Relaxed structures: KGdPdO3

Films of KGdPdO3 with (100) faces were cut to different thicknesses. Each has the bulk's composition, and bare surfaces. The in-plane lattice was held at the bulk's, and all atoms relaxed.

KGdPdO3 (C2/m), spin-polarized, relaxed in PBEsol:
{"group": "C2/m", "cell": {"a": 12.934, "b": 3.879, "c": 7.32, "beta": 104.52}, "sites": [["Gd", "4i", 0.1501, 0, 0.5768], ["K", "4i", 0.1438, 0, 0.064], ["O", "4i", 0.0064, 0, 0.3133], ["O", "4i", 0.1532, 0.5, 0.7727], ["O", "4i", 0.1707, 0.5, 0.3672], ["Pd", "4i", 0.0072, 0.5, 0.2769]]}

The (100) surface of KGdPdO3 (C2/m), 6.3 Å film, spin-polarized, relaxed in PBEsol:
12
Lattice="3.8794 0 0 0 7.3202 0 0 0 17.274" pbc="T T F"
O 0 0.58 6.6
O 0 3.499 6.6
K 1.94 5.699 6.654
Gd 1.94 2.039 6.821
Pd 0 0.395 8.637
O 1.94 0.675 8.637
O 1.94 3.403 8.637
Pd 0 3.684 8.637
Gd 1.94 2.039 10.453
K 1.94 5.699 10.62
O 0 0.58 10.674
O 0 3.499 10.674

The (100) surface of KGdPdO3 (C2/m), 12.5 Å film, spin-polarized, relaxed in PBEsol:
24
Lattice="3.8794 0 0 0 7.3202 0 0 0 23.5346" pbc="T T F"
O 0 3.46 6.544
K 1.94 5.671 6.635
O 0 0.543 6.675
Gd 1.94 2.021 6.848
O 1.94 3.445 8.583
Pd 0 3.687 8.568
Pd 0 0.394 8.689
O 1.94 0.692 8.694
K 1.94 5.706 10.406
Gd 1.94 2.134 10.546
O 0 3.549 10.598
O 0 0.529 10.751
O 1.94 1.929 12.784
O 1.94 6.229 12.936
Gd 0 0.323 12.988
K 0 4.072 13.129
O 0 1.765 14.841
Pd 1.94 2.063 14.846
Pd 1.94 6.09 14.967
O 0 6.333 14.951
Gd 0 0.437 16.687
O 1.94 1.915 16.86
K 0 4.106 16.9
O 1.94 6.318 16.99

The (100) surface of KGdPdO3 (C2/m), 18.8 Å film, spin-polarized, relaxed in PBEsol:
36
Lattice="3.8794 0 0 0 7.3202 0 0 0 29.7953" pbc="T T F"
O 0 3.446 6.542
K 1.94 5.66 6.636
O 0 0.53 6.68
Gd 1.94 2.009 6.848
O 1.94 3.437 8.579
Pd 0 3.681 8.564
Pd 0 0.383 8.695
O 1.94 0.68 8.694
K 1.94 5.706 10.422
Gd 1.94 2.126 10.54
O 0 3.548 10.594
O 0 0.521 10.758
O 1.94 1.936 12.769
Gd 0 0.339 13.013
O 1.94 6.242 12.974
K 0 4.08 13.112
O 0 1.803 14.817
Pd 1.94 2.065 14.813
Pd 1.94 6.092 14.982
O 0 6.354 14.979
K 0 4.077 16.683
Gd 0 0.497 16.782
O 1.94 1.915 16.821
O 1.94 6.22 17.027
O 0 0.315 19.037
O 0 4.608 19.201
Gd 1.94 6.031 19.255
K 1.94 2.451 19.374
O 1.94 0.156 21.102
Pd 0 0.454 21.1
Pd 0 4.476 21.231
O 1.94 4.719 21.216
Gd 1.94 6.148 22.947
O 0 0.307 23.115
K 1.94 2.496 23.159
O 0 4.71 23.253
